Relaxed structures: Fe3Co4Ni2Si3

In Fe3Co4Ni2Si3, every Co atom was replaced by Pd or Ir. Each began in the structure of Fe3Co4Ni2Si3, and the atoms and the lattice relaxed within its symmetry.

Fe3Pd4Ni2Si3 (P-3m1), held on the lattice of Fe3Co4Ni2Si3, spin-polarized, relaxed in PBE:
{"group": "P-3m1", "cell": {"a": 3.973, "c": 9.789}, "sites": [["Fe", "1a", 0, 0, 0], ["Fe", "2d", "1/3", "2/3", 0.4138], ["Ni", "2d", "1/3", "2/3", 0.6501], ["Pd", "2c", 0, 0, 0.2635], ["Pd", "2d", "1/3", "2/3", 0.1342], ["Si", "1b", 0, 0, 0.5], ["Si", "2d", "1/3", "2/3", 0.8866]]}
